Relaxed structures: K2CuP

One point defect at a time was put into K2CuP: K vacancy; Cu vacancy; Cu interstitial. The perfect cell has 32 atoms. Its lattice was held, and the atoms relaxed.

K2CuP (Cmcm), relaxed in r2SCAN:
{"group": "Cmcm", "cell": {"a": 9.848, "b": 7.399, "c": 5.712}, "sites": [["Cu", "4a", 0, 0, 0], ["K", "8g", 0.168, 0.3559, 0.25], ["P", "4c", 0, 0.2311, 0.75]]}

K2CuP (Cmcm), relaxed in r2SCAN+D3(BJ):
{"group": "Cmcm", "cell": {"a": 9.73, "b": 7.348, "c": 5.629}, "sites": [["Cu", "4a", 0, 0, 0], ["K", "8g", 0.1686, 0.3577, 0.25], ["P", "4c", 0, 0.2341, 0.75]]}

A neutral K vacancy in K2CuP (Cmcm), 32-atom cell, spin-polarized, relaxed in r2SCAN:
31
Lattice="0 7.3992 5.7125 0 -7.3992 5.7125 9.8476 0 0" pbc="T T T"
P 0.24 -1.557 1.428
K 3.853 -1.145 1.428
Cu 4.886 3.644 2.814
Cu 4.924 -3.793 2.929
Cu 0.082 0.1 2.874
K 8.104 -2.517 4.024
K 6.599 0.856 4.009
P 4.871 5.321 4.217
K 1.61 -2.594 4.267
K 3.221 1.02 4.261
P 9.806 1.779 4.322
K 1.61 4.805 4.301
P 4.871 -2.078 4.352
K 8.104 4.882 4.544
Cu 4.924 3.606 5.64
Cu 0.082 -7.299 5.695
Cu 9.811 0.046 5.72
Cu 4.886 -3.755 5.755
P 4.858 -5.457 7.141
K 1.643 -4.729 7.141
K 8.15 -4.673 7.141
P 9.816 -1.663 7.141
K 3.249 -1.064 7.141
K 6.562 -1.05 7.141
P 4.887 1.967 7.141
K 8.091 2.607 7.141
K 1.646 2.711 7.141
Cu 9.811 0.046 8.561
K 3.221 1.02 10.02
P 9.806 1.779 9.959
K 6.599 0.856 10.272

A neutral K vacancy in K2CuP (Cmcm), 32-atom cell, spin-polarized, relaxed in PBEsol:
31
Lattice="0 7.3451 5.6481 0 -7.3451 5.6481 9.7745 0 0" pbc="T T T"
P 0.243 -1.565 1.412
K 3.828 -1.136 1.412
Cu 0.079 0.101 2.837
Cu 4.851 3.619 2.783
Cu 4.889 -3.767 2.896
K 8.033 -2.495 3.963
K 6.554 0.851 3.952
K 1.608 -2.569 4.215
K 3.19 1.018 4.212
P 4.838 5.302 4.172
P 4.838 -2.043 4.3
P 9.731 1.783 4.271
K 1.608 4.776 4.257
K 8.033 4.85 4.509
Cu 0.079 -7.244 5.635
Cu 4.889 3.578 5.576
Cu 4.851 -3.726 5.689
Cu 9.74 0.044 5.651
P 4.821 -5.434 7.06
K 1.64 -4.697 7.06
K 8.086 -4.621 7.06
P 9.747 -1.664 7.06
K 3.222 -1.061 7.06
K 6.521 -1.051 7.06
P 4.845 1.934 7.06
K 8.017 2.55 7.06
K 1.635 2.685 7.06
Cu 9.74 0.044 8.47
P 9.731 1.783 9.849
K 3.19 1.018 9.908
K 6.554 0.851 10.168

A neutral K vacancy in K2CuP (Cmcm), 32-atom cell, spin-polarized, relaxed in r2SCAN+D3(BJ):
31
Lattice="0 7.3482 5.6294 0 -7.3482 5.6294 9.7298 0 0" pbc="T T T"
P 0.231 -1.567 1.407
K 3.76 -1.13 1.407
Cu 0.079 0.099 2.834
Cu 4.83 3.618 2.778
K 8.013 -2.508 3.984
K 6.529 0.833 3.954
K 1.599 -2.593 4.215
K 3.182 0.998 4.202
K 1.599 4.755 4.229
P 4.818 5.306 4.159
P 4.818 -2.043 4.285
P 9.688 1.791 4.262
K 8.013 4.84 4.46
Cu 0.079 -7.249 5.61
Cu 9.693 0.05 5.642
Cu 4.871 3.582 5.564
Cu 4.83 -3.73 5.666
P 4.793 -5.438 7.037
K 1.613 -4.695 7.037
K 8.034 -4.633 7.037
P 9.696 -1.674 7.037
K 3.205 -1.046 7.037
K 6.49 -1.021 7.037
P 4.838 1.925 7.037
K 7.998 2.637 7.037
K 1.638 2.703 7.037
Cu 9.693 0.05 8.431
Cu 4.871 3.582 8.509
P 9.688 1.791 9.812
K 3.182 0.998 9.872
K 6.529 0.833 10.12

A neutral Cu vacancy in K2CuP (Cmcm), 32-atom cell, spin-polarized, relaxed in r2SCAN:
{"group": "P2/m", "cell": {"a": 9.348, "b": 9.848, "c": 9.348, "beta": 104.66}, "sites": [["Cu", "1e", 0.5, 0.5, 0], ["Cu", "1f", 0, 0.5, 0.5], ["Cu", "1g", 0.5, 0, 0.5], ["Cu", "2m", 0.2605, 0, 0.272], ["Cu", "2n", 0.2498, 0.5, 0.7511], ["K", "4o", 0.056, 0.3321, 0.2016], ["K", "4o", 0.1958, 0.17, 0.5612], ["K", "4o", 0.2925, 0.1645, 0.9525], ["K", "4o", 0.4495, 0.3315, 0.3034], ["P", "2m", 0.0226, 0, 0.2537], ["P", "2m", 0.4955, 0, 0.2594], ["P", "2n", 0.2408, 0.5, 0.5106], ["P", "2n", 0.2591, 0.5, 0.9913]]}

A neutral Cu vacancy in K2CuP (Cmcm), 32-atom cell, spin-polarized, relaxed in PBEsol (doubtful):
{"group": "P2/m", "cell": {"a": 9.266, "b": 9.774, "c": 9.266, "beta": 104.88}, "sites": [["Cu", "1e", 0.5, 0.5, 0], ["Cu", "1f", 0, 0.5, 0.5], ["Cu", "1g", 0.5, 0, 0.5], ["Cu", "2m", 0.2599, 0, 0.2727], ["Cu", "2n", 0.2499, 0.5, 0.7514], ["K", "4o", 0.0556, 0.3311, 0.2022], ["K", "4o", 0.1965, 0.1706, 0.5614], ["K", "4o", 0.2921, 0.1652, 0.9533], ["K", "4o", 0.4496, 0.3309, 0.3032], ["P", "2m", 0.0208, 0, 0.2543], ["P", "2m", 0.4955, 0, 0.258], ["P", "2n", 0.242, 0.5, 0.5097], ["P", "2n", 0.258, 0.5, 0.9927]]}

A neutral Cu vacancy in K2CuP (Cmcm), 32-atom cell, spin-polarized, relaxed in r2SCAN+D3(BJ):
{"group": "P2/m", "cell": {"a": 9.257, "b": 9.73, "c": 9.257, "beta": 105.09}, "sites": [["Cu", "1e", 0.5, 0.5, 0], ["Cu", "1f", 0, 0.5, 0.5], ["Cu", "1g", 0.5, 0, 0.5], ["Cu", "2m", 0.2611, 0, 0.2716], ["Cu", "2n", 0.2497, 0.5, 0.7508], ["K", "4o", 0.0566, 0.3315, 0.2], ["K", "4o", 0.1947, 0.1707, 0.5621], ["K", "4o", 0.2925, 0.1645, 0.9524], ["K", "4o", 0.4484, 0.3311, 0.3042], ["P", "2m", 0.0214, 0, 0.252], ["P", "2m", 0.4976, 0, 0.258], ["P", "2n", 0.2422, 0.5, 0.5087], ["P", "2n", 0.2576, 0.5, 0.9925]]}

A neutral Cu interstitial in K2CuP (Cmcm), 32-atom cell, relaxed in r2SCAN:
33
Lattice="0 7.3992 5.7125 0 -7.3992 5.7125 9.8476 0 0" pbc="T T T"
P 9.662 -1.354 1.202
K 6.424 -1.143 1.387
P 5.232 1.803 1.445
K 3.152 -1.089 1.468
Cu 9.823 0.328 2.64
Cu 5.074 3.561 2.808
P 0.723 -5.21 4.284
Cu 2.771 -4.012 4.284
K 7.722 -2.668 4.284
P 4.375 -2.317 4.284
K 0.972 -1.909 4.284
K 3.473 1.067 4.284
K 6.873 1.096 4.284
P 0.225 1.831 4.284
K 8.167 4.791 4.284
K 1.561 4.904 4.284
P 4.895 5.203 4.284
Cu 0.315 -7.021 5.599
Cu 4.872 -3.914 5.778
Cu 5.074 3.561 5.76
Cu 9.823 0.328 5.929
K 1.981 2.808 7.005
K 3.152 -1.089 7.101
P 5.232 1.803 7.123
K 8.424 2.823 7.127
K 8.424 -4.576 7.154
K 6.424 -1.143 7.182
K 1.981 -4.592 7.276
P 9.662 -1.354 7.367
Cu 4.872 3.486 8.503
Cu 0.315 0.378 8.682
K 3.705 0.697 9.997
K 7.102 0.949 9.997

A neutral Cu interstitial in K2CuP (Cmcm), 32-atom cell, relaxed in PBEsol:
33
Lattice="0 7.3451 5.6481 0 -7.3451 5.6481 9.7745 0 0" pbc="T T T"
P 9.59 -1.358 1.196
K 6.386 -1.127 1.358
P 5.192 1.773 1.44
K 3.122 -1.104 1.459
Cu 9.75 0.331 2.616
Cu 5.035 3.532 2.79
P 0.723 -5.171 4.236
Cu 2.753 -3.987 4.236
K 7.643 -2.613 4.236
P 4.341 -2.294 4.236
K 0.957 -1.913 4.236
K 3.441 1.047 4.236
K 6.834 1.104 4.236
P 0.222 1.845 4.236
K 8.103 4.778 4.236
K 1.559 4.872 4.236
P 4.863 5.19 4.236
Cu 0.307 -6.972 5.541
Cu 4.846 -3.888 5.717
Cu 5.035 3.532 5.682
Cu 9.75 0.331 5.856
K 1.975 2.76 6.93
K 3.122 -1.104 7.013
P 5.192 1.773 7.032
K 8.357 2.809 7.05
K 8.357 -4.536 7.071
K 6.386 -1.127 7.115
K 1.975 -4.585 7.19
P 9.59 -1.358 7.276
Cu 4.846 3.457 8.403
Cu 0.307 0.373 8.579
K 3.676 0.691 9.884
K 7.046 0.982 9.884

A neutral Cu interstitial in K2CuP (Cmcm), 32-atom cell, relaxed in r2SCAN+D3(BJ):
33
Lattice="0 7.3482 5.6294 0 -7.3482 5.6294 9.7298 0 0" pbc="T T T"
P 9.55 -1.373 1.192
K 6.35 -1.151 1.391
K 3.126 -1.057 1.43
P 5.155 1.765 1.422
Cu 9.698 0.332 2.596
Cu 5.011 3.525 2.777
P 0.697 -5.151 4.222
Cu 2.759 -3.975 4.222
K 7.719 -2.663 4.222
P 4.374 -2.262 4.222
K 1.019 -1.866 4.222
K 6.769 1.022 4.222
K 3.407 1.055 4.222
P 0.202 1.844 4.222
K 8.053 4.73 4.222
K 1.538 4.873 4.222
P 4.827 5.186 4.222
Cu 0.305 -6.969 5.528
Cu 4.838 -3.885 5.69
Cu 5.011 3.525 5.667
Cu 9.698 0.332 5.849
K 1.944 2.83 6.89
K 8.297 -4.541 7.043
K 3.126 -1.057 7.014
P 5.155 1.765 7.022
K 8.297 2.807 7.03
K 6.35 -1.151 7.053
K 1.944 -4.518 7.184
P 9.55 -1.373 7.252
Cu 4.838 3.463 8.384
Cu 0.305 0.379 8.545
K 3.633 0.691 9.851
K 6.997 0.909 9.851
